Tetragonal Sr2ZnTe2F2 from first principles

The starting structure is a calculated one from the Open Quantum Materials Database.

Method
r2SCAN: meta-GGA DFT (our DFT code), gave the structure
HSE06: hybrid DFT (VASP), at the r2SCAN geometry
PBEsol: plane-wave DFT (our DFT code), relaxed for itself
SevenNet-0+D3(BJ): machine-learned potential, relaxed for itself

Computing times, on virtual CPUs of a shared AMD EPYC server
Method | k-points | One run
r2SCAN (our DFT code) | 6×6×3 | 44 s on 1 CPU
PBEsol (our DFT code) | 6×6×3 | 20 s on 1 CPU
r2SCAN+D3(BJ) (our DFT code) | 6×6×3 | 74 s on 1 CPU
TM (VASP) | 6×6×3 | not given
DD-RSH-CAM (VASP) | 4×4×2 | not given
HSE06 (VASP) | 4×4×2 | not given
SevenNet-0+D3(BJ) | n/a | under 1 s on 1 CPU
One run is the wall time to compute the 7-atom cell from scratch, at fixed geometry with those k-points, plus any analysis of its bands, orbitals and charges, which differs between methods. One run of DD-RSH-CAM (VASP) leaves out the run for its permittivity.

Spin-orbit coupling is left out of the properties listed below, though the crystal holds Te.

Structure
{"space_group": "P-4m2 (No. 115)", "abc_angstrom": [4.242, 4.242, 9.341], "angles": [90, 90, 90], "sites": [["F", "1c", 0.5, 0.5, 0.5], ["F", "1d", 0, 0, 0.5], ["Zn", "1a", 0, 0, 0], ["Sr", "2g", 0, 0.5, 0.3569], ["Te", "2g", 0.5, 0, 0.1727]]}

Sr has 4 F at 2.51 Å; Zn has 4 Te at 2.66 Å.

Properties
Property | r2SCAN | HSE06 | PBEsol | SevenNet-0+D3(BJ)
Band gap (eV) | 2.28 | 2.69 | 1.79 | n/a
Formation energy (eV/atom) | −2.538 | n/a | −2.285 | −2.335
Volume per atom (Å³) | 24.01 | n/a | 23.29 | 23.70
Mean static permittivity | 11.7 | n/a | 12.6 | n/a
Bulk modulus (GPa) | n/a | n/a | 50 | n/a
Harmonic-mean electron mass (m_e) | 0.258 | n/a | 0.230 | n/a

In r2SCAN the valence edge is mainly Te p.

Stability
At 0 K, r2SCAN finds no imaginary vibration at the zone centre, though SevenNet-0+D3(BJ) finds a vibration that is very soft or unstable.